Relaxed structures: PbSiGe2

In PbSiGe2, every Si atom was replaced by V or Sn. Each began in the structure of PbSiGe2, and the atoms and the lattice relaxed within its symmetry.

PbVGe2 (R3m), held on the lattice of PbSiGe2, spin-polarized, relaxed in PBE (VASP):
{"group": "R3m", "cell": {"a": 4.225, "c": 21.156}, "sites": [["Ge", "3a", 0, 0, 0.0559], ["Ge", "3a", 0, 0, 0.4569], ["Pb", "3a", 0, 0, 0.9036], ["V", "3a", 0, 0, 0.3336]]}
